Relaxed structures: AuAg4

Films of AuAg4 with (110) faces were cut to different thicknesses. Each has the bulk's composition, and bare surfaces. Indices refer to the conventional cell of the ordered crystal (I4/mmm). On the cubic axes of the simpler crystal in which Ag and Au aren't told apart, (110) is of the type {100}. The in-plane lattice was held at the bulk's, and all atoms relaxed.

The (110) surface of AuAg4 (I4/mmm), 4.1 Å film, relaxed in r2SCAN:
10
Lattice="4.0764 0 0 -2.0382 10.4157 0 0 0 15.0344" pbc="T T F"
Au 2.038 0 6.502
Ag 0 2.04 6.514
Ag 2.038 8.375 6.514
Ag 2.038 4.148 6.551
Ag 0 6.267 6.551
Au 0 0 8.532
Ag 2.038 2.04 8.52
Ag 0 4.148 8.483
Ag 2.038 6.267 8.483
Ag 0 8.375 8.52

The (110) surface of AuAg4 (I4/mmm), 4.1 Å film, relaxed in PBEsol:
10
Lattice="4.033 0 0 -2.0165 10.266 0 0 0 15.0344" pbc="T T F"
Au 2.016 0 6.524
Ag 0 2.019 6.522
Ag 2.016 8.247 6.522
Ag 2.016 4.092 6.557
Ag 0 6.174 6.557
Au 0 0 8.511
Ag 2.016 2.019 8.512
Ag 0 4.092 8.478
Ag 2.016 6.174 8.478
Ag 0 8.247 8.512

The (110) surface of AuAg4 (I4/mmm), 6.1 Å film, relaxed in r2SCAN:
15
Lattice="4.0764 0 0 -2.0382 10.4157 0 0 0 17.0688" pbc="T T F"
Au 2.038 0 6.539
Ag 0 2.047 6.498
Ag 2.038 4.159 6.547
Ag 0 6.257 6.547
Ag 2.038 8.369 6.498
Au 0 0 8.534
Ag 2.038 2.095 8.534
Ag 0 4.14 8.534
Ag 2.038 6.275 8.534
Ag 0 8.321 8.534
Au 2.038 0 10.53
Ag 2.038 4.159 10.522
Ag 0 6.257 10.522
Ag 0 2.047 10.571
Ag 2.038 8.369 10.571

The (110) surface of AuAg4 (I4/mmm), 6.1 Å film, relaxed in PBEsol:
15
Lattice="4.033 0 0 -2.0165 10.266 0 0 0 17.0688" pbc="T T F"
Ag 0 2.021 6.521
Ag 2.016 8.245 6.521
Au 2.016 0 6.565
Ag 2.016 4.103 6.562
Ag 0 6.163 6.562
Au 0 0 8.534
Ag 2.016 2.069 8.534
Ag 0 4.087 8.534
Ag 2.016 6.179 8.534
Ag 0 8.197 8.534
Au 2.016 0 10.504
Ag 0 2.021 10.547
Ag 2.016 4.103 10.507
Ag 0 6.163 10.507
Ag 2.016 8.245 10.547

The (110) surface of AuAg4 (I4/mmm), 8.1 Å film, relaxed in r2SCAN:
20
Lattice="4.0764 0 0 -2.0382 10.4157 0 0 0 19.1032" pbc="T T F"
Ag 0 2.049 6.509
Ag 2.038 4.162 6.526
Ag 0 6.254 6.526
Ag 2.038 8.366 6.509
Au 2.038 0 6.58
Ag 2.038 2.112 8.525
Ag 0 4.17 8.516
Ag 2.038 6.245 8.516
Ag 0 8.304 8.525
Au 0 0 8.553
Au 2.038 0 10.55
Ag 0 2.112 10.578
Ag 2.038 4.17 10.587
Ag 0 6.245 10.587
Ag 2.038 8.304 10.578
Au 0 0 12.524
Ag 2.038 2.049 12.595
Ag 0 4.162 12.577
Ag 2.038 6.254 12.577
Ag 0 8.366 12.595

The (110) surface of AuAg4 (I4/mmm), 8.1 Å film, relaxed in PBEsol:
20
Lattice="4.033 0 0 -2.0165 10.266 0 0 0 19.1032" pbc="T T F"
Ag 0 2.022 6.538
Ag 2.016 8.244 6.538
Au 2.016 0 6.604
Ag 2.016 4.102 6.555
Ag 0 6.164 6.555
Ag 2.016 2.08 8.537
Ag 0 4.111 8.527
Ag 2.016 6.155 8.527
Ag 0 8.186 8.537
Au 0 0 8.558
Au 2.016 0 10.545
Ag 0 2.08 10.567
Ag 2.016 4.111 10.576
Ag 0 6.155 10.576
Ag 2.016 8.186 10.567
Au 0 0 12.5
Ag 0 4.102 12.548
Ag 2.016 6.164 12.548
Ag 2.016 2.022 12.565
Ag 0 8.244 12.565
